Computed properties of In2ZrTiF10 (Cm)

This crystal was built from InTiF5 (Imm2) by replacing 50% of the Ti by Zr in an ordered pattern.

We optimised the atoms and lattice with plane-wave PBEsol in VASP, keeping the symmetry. We then ran the hybrid HSE06 (VASP) on the result.

Computing times, on virtual CPUs of a shared AMD EPYC server
Method | k-points | One run
PBEsol (VASP) | 4×4×4 | 3.6 min on 4 CPUs
r2SCAN (VASP) | 4×4×4 | 7.2 min on 6 CPUs
OFR2 (VASP) | 4×4×4 | 4.6 min on 6 CPUs
HSE06 (VASP) | 2×2×2 | 4.7 min on 12 CPUs
One run is the wall time to compute the 14-atom cell from scratch, at fixed geometry with those k-points, plus any analysis of its bands, orbitals and charges, which differs between methods.

The relaxed crystal lies within 0.1 Å of the higher symmetry C2/m. In a test of crystals so near a higher symmetry, about one in twenty had stopped over 1 meV per atom short of its minimum.

data_In2ZrTiF10
_symmetry_space_group_name_H-M 'Cm'
_symmetry_Int_Tables_number 8
_cell_length_a 10
_cell_length_b 7.645
_cell_length_c 8.071
_cell_angle_alpha 90
_cell_angle_beta 115.49
_cell_angle_gamma 90
loop_
_atom_site_label
_atom_site_fract_x
_atom_site_fract_y
_atom_site_fract_z
F1 0.5118 0 0.0105
F2 0.4884 0 0.4849
F3 0.0003 0.2574 0.2462
F4 0.4997 0.262 0.7455
F5 0.7028 0 0.371
F6 0.7189 0 0.8552
F7 0.2974 0 0.1296
F8 0.281 0 0.6463
Zr1 0.4998 0 0.7471
Ti1 0.5002 0 0.2472
In1 0.0035 0 0.0035
In2 0.9962 0 0.4908

Zr has 6 F at 1.98 to 2.08 Å; Ti has 6 F at 1.83 to 1.97 Å; In has 6 F at 2.57 to 2.80 Å.

Band gap (eV): PBEsol gives 1.64, HSE06 gives 2.47
Formation energy (eV/atom): PBEsol gives −3.009
Volume per atom (Å³): PBEsol gives 19.89

In PBEsol the gap is direct in this ordered cell; the valence edge is mainly In s and F p; the conduction edge is mainly Ti d. The hybrid CAM-B3LYP in the program VASP has no result, as it failed a test of convergence. The machine-learned potential PET-MAD-S 1.6 has no result, as it relaxes the crystal to another structure.